Computed properties of MnIr2Co (P4/mmm)

The starting structure is a calculated one from the Alexandria database (agm002288372).

The geometry is from PBEsol (VASP, 500 eV cutoff) under symmetry constraints. Single-point runs followed with the hybrid HSE06 (our DFT code).

Computing times, on virtual CPUs of a shared AMD EPYC server
Method | k-points | One run
PBEsol (VASP) | 10×10×10 | not given
mBEEF (VASP) | 10×10×10 | not given
r2SCAN+rVV10 (our DFT code) | 10×10×10 | 42 s on 1 CPU
HSE06 (our DFT code) | 10×10×10 | 50 s on 8 CPUs
HISS (our DFT code) | 10×10×10 | 48 s on 8 CPUs
RPA@PBEsol (VASP) | n/a | not given
PBEsol+DMFT (w2dynamics) | 10×10×10 | not given
One run is the wall time to compute the 4-atom cell from scratch, at fixed geometry with those k-points, plus any analysis of its bands, orbitals and charges, which differs between methods. The RPA's time for a cell covers about twenty starts of its program, on the primitive cell and several k-meshes, which count as one run. DMFT's k-points and times are for primitive cells, which can have fewer atoms, and one run covers its bands and all the iterations of its loop.

The formation energy's elemental references include antiferromagnetic fcc Mn. The anisotropy is the energy with the spins across an axis, as a mean over such directions, less that with them along it. Here that axis is the crystal's main axis of symmetry. It is the spin-orbit part alone, with no dipolar or shape energy, for a perfectly ordered crystal at 0 K, from the magnetic force theorem on a finer k-mesh than the one listed (in the first method, 17×17×18). In tests on 17 metals, PBEsol gave the measured sign for 16, but came within a factor of two for only 10. HSE06 tends to make a metal's bands too wide and its moments too large, so a GGA is often nearer to measurement. Bulk MnIr2Co was computed with parallel spins. At its relaxed geometry under PBEsol, the lower of two antiparallel starts ends about 40 meV per magnetic atom higher, and no other order was tried.

{"space_group": "P4/mmm (No. 123)", "abc_angstrom": [3.73, 3.73, 3.577], "angles": [90, 90, 90], "sites": [["Mn", "1a", 0, 0, 0], ["Co", "1c", 0.5, 0.5, 0], ["Ir", "2e", 0, 0.5, 0.5]]}

Method | Formation energy (eV/atom) | Spin moment per atom (μB) | Volume per atom (Å³) | Magnetocrystalline anisotropy (positive for an easy axis), in meV/atom
PBEsol | −0.126 | 0.48 | 12.44 | −0.741
HSE06 | n/a | 1.28 | n/a | n/a

It has no band gap in PBEsol, and the states at the Fermi level are mainly Co d, Ir d and Mn d. It has none in HSE06 or HISS either. In our DFT code, PBEsol gives a magnetocrystalline anisotropy (positive for an easy axis) of −0.680 meV/atom. Dynamical mean-field theory (PBEsol+DMFT in w2dynamics; U = 7.3 eV and J = 0.88 eV on Co d; U = 6 eV and J = 0.76 eV on Mn d) describes the paramagnet at 600 K. Such results depend on U and J. The paramagnet is a bad metal, in which d electrons of Mn scatter too strongly to form quasiparticles, so it has no mass enhancement. It has unscreened d moments of up to 2.1 μB.

At 0 K, PBEsol in our DFT code finds no imaginary vibration at the zone centre. The RPA's numerical error is about 5 meV per atom in a crystal with a clear gap and 15 in one without (40 in a magnetic metal), or at times three times that, so it doesn't resolve smaller differences. Its formation energies count from magnetic elements whose own energies can be 0.1 to 0.2 eV per atom off. In RPA@PBEsol (VASP), at the PBEsol geometry and so with some strain energy, this crystal's formation energy from the elements is −0.117 eV/atom.